Relaxed structures: LaLuO3

One point defect at a time was put into LaLuO3: La vacancy; La-on-Lu antisite; Kr interstitial. The perfect cell has 30 atoms. Its lattice was held, and the atoms relaxed.

A neutral La vacancy in LaLuO3 (R-3), 30-atom cell, spin-polarized, relaxed in r2SCAN (VASP):
29
Lattice="-5.8982 0 0 2.9491 -5.108 0 0 0 15.462" pbc="T T T"
Lu -2.949 -1.703 0.422
O -0.724 -4.948 1.374
O 1.698 -3.261 1.374
O -0.974 -2.007 1.374
La 0 0 2.11
La 0 -3.405 3.218
O -2.202 -3.569 4.013
O -4.939 -1.417 4.013
O -1.706 -0.122 4.013
Lu -2.949 -1.703 4.981
Lu 0 0 5.535
O -3.647 -3.239 6.443
O -1.27 -1.539 6.443
O -3.93 -0.331 6.443
La 0 -3.405 7.084
La -2.949 -1.703 8.528
O 1.055 -4.731 8.882
O -1.676 -3.657 8.882
O 0.62 -1.829 8.882
Lu 0 0 10.051
Lu 0 -3.405 10.388
O -3.845 -3.393 11.084
O -1.037 -1.633 11.084
O -3.965 -0.081 11.084
La -2.949 -1.703 12.471
O -1.867 -2.895 14.349
O -4.522 -2.043 14.349
O -2.458 -0.17 14.349
Lu 0 -3.405 15.292

A neutral La vacancy in LaLuO3 (R-3), 30-atom cell, spin-polarized, relaxed in PBEsol (VASP):
29
Lattice="-5.8677 0 0 2.9339 -5.0816 0 0 0 15.3035" pbc="T T T"
Lu -2.934 -1.694 0.405
O -0.712 -4.921 1.381
O 1.684 -3.238 1.381
O -0.971 -2.004 1.381
La 0 0 2.076
La 0 -3.388 3.18
O -2.198 -3.556 3.969
O -4.914 -1.4 3.969
O -1.689 -0.126 3.969
Lu -2.934 -1.694 4.933
Lu 0 0 5.488
O -3.619 -3.219 6.388
O -1.27 -1.525 6.388
O -3.912 -0.337 6.388
La 0 -3.388 7.01
La -2.934 -1.694 8.498
O 1.049 -4.697 8.777
O -1.658 -3.641 8.777
O 0.609 -1.825 8.777
Lu 0 0 9.934
Lu 0 -3.388 10.29
O -3.807 -3.347 10.941
O -1.065 -1.623 10.941
O -3.93 -0.111 10.941
La -2.934 -1.694 12.384
O -1.839 -2.857 14.201
O -4.489 -2.06 14.201
O -2.474 -0.164 14.201
Lu 0 -3.388 15.107

A neutral La-on-Lu antisite in LaLuO3 (R-3), 30-atom cell, relaxed in r2SCAN (VASP):
30
Lattice="-5.8982 0 0 2.9491 -5.108 0 0 0 15.462" pbc="T T T"
Lu -2.949 -1.703 0.309
O -0.731 -4.947 1.251
O 1.701 -3.267 1.251
O -0.97 -2.002 1.251
La 0 0 1.997
La 0 -3.405 3.097
O -2.228 -3.551 3.876
O -4.91 -1.403 3.876
O -1.709 -0.155 3.876
Lu -2.949 -1.703 4.812
Lu 0 0 5.364
O -3.695 -3.276 6.346
O -1.214 -1.562 6.346
O -3.938 -0.27 6.346
La 0 -3.405 7.202
La -2.949 -1.703 8.148
O 0.76 -4.856 9.089
O -1.636 -3.338 9.089
O 0.876 -2.022 9.089
La 0 0 9.902
Lu 0 -3.405 10.672
O -1.214 -4.943 11.634
O 1.939 -3.688 11.634
O -0.725 -1.585 11.634
La -2.949 -1.703 12.39
La 0 0 13.452
O -1.988 -3.12 14.271
O -4.657 -1.826 14.271
O -2.202 -0.162 14.271
Lu 0 -3.405 15.185

A neutral La-on-Lu antisite in LaLuO3 (R-3), 30-atom cell, relaxed in PBEsol (VASP):
30
Lattice="-5.8677 0 0 2.9339 -5.0816 0 0 0 15.3035" pbc="T T T"
Lu -2.934 -1.694 0.317
O -0.723 -4.917 1.242
O 1.686 -3.249 1.242
O -0.963 -1.997 1.242
La 0 0 1.977
La 0 -3.388 3.067
O -2.221 -3.538 3.828
O -4.887 -1.389 3.828
O -1.693 -0.155 3.828
Lu -2.934 -1.694 4.747
Lu 0 0 5.32
O -3.676 -3.253 6.282
O -1.212 -1.557 6.282
O -3.913 -0.271 6.282
La 0 -3.388 7.132
La -2.934 -1.694 8.063
O 0.755 -4.827 8.997
O -1.624 -3.322 8.997
O 0.869 -2.015 8.997
La 0 0 9.799
Lu 0 -3.388 10.58
O -1.219 -4.916 11.523
O 1.933 -3.679 11.523
O -0.714 -1.568 11.523
La -2.934 -1.694 12.263
La 0 0 13.317
O -1.978 -3.094 14.114
O -4.625 -1.822 14.114
O -2.199 -0.166 14.114
Lu 0 -3.388 15.014

A neutral Kr interstitial in LaLuO3 (R-3), 30-atom cell, relaxed in r2SCAN (VASP):
31
Lattice="-5.8982 0 0 2.9491 -5.108 0 0 0 15.462" pbc="T T T"
Lu -2.792 -1.285 0.415
O -3.96 -2.949 1.27
O -0.467 -4.555 1.386
O -0.904 -1.744 1.441
La -2.739 -4.868 2.027
La 0.198 -3.212 3.242
O -4.71 -1.206 3.818
O 1.423 -5.086 3.936
O -2.007 -3.462 3.926
Lu -2.759 -1.592 4.795
Lu -2.774 -5.04 5.417
O -3.548 -3.17 6.244
O -1.054 -1.532 6.294
O -3.761 -0.324 6.301
La 0.149 -3.452 6.9
La -2.837 -1.804 8.222
O 1.053 -4.76 8.705
O -1.716 -3.929 8.657
O 0.829 -1.972 9.012
Lu -0.096 -0.162 9.797
Lu -0.192 -3.587 10.101
O -1.575 -1.875 10.465
O -1.354 -4.92 11.454
O 1.724 -4.468 11.51
La -2.551 -1.042 12.314
Kr 0.445 -2.348 12.507
La -2.738 -4.514 13.533
O 0.934 -4.787 14.334
O -1.866 -2.585 14.282
O -4.75 -1.046 14.803
Lu 0.16 -2.965 15.427

A neutral Kr interstitial in LaLuO3 (R-3), 30-atom cell, relaxed in PBEsol (VASP):
31
Lattice="-5.8677 0 0 2.9339 -5.0816 0 0 0 15.3035" pbc="T T T"
Lu -2.782 -1.288 0.425
O -3.948 -2.938 1.268
O -0.458 -4.535 1.382
O -0.905 -1.754 1.442
La -2.725 -4.852 2
La 0.198 -3.2 3.216
O -4.683 -1.194 3.765
O 1.426 -5.068 3.882
O -2.001 -3.451 3.876
Lu -2.742 -1.585 4.73
Lu -2.758 -5.017 5.365
O -3.525 -3.153 6.18
O -1.054 -1.524 6.232
O -3.739 -0.331 6.24
La 0.15 -3.433 6.823
La -2.816 -1.791 8.132
O 1.053 -4.729 8.607
O -1.7 -3.906 8.561
O 0.826 -1.96 8.906
Lu -0.092 -0.158 9.695
Lu -0.187 -3.564 10.001
O -1.56 -1.857 10.354
O -1.355 -4.887 11.348
O 1.71 -4.435 11.396
La -2.538 -1.035 12.197
Kr 0.449 -2.324 12.386
La -2.728 -4.489 13.389
O -1.861 -2.563 14.129
O 0.922 -4.767 14.18
O -4.74 -1.033 14.671
Lu 0.156 -2.955 15.268
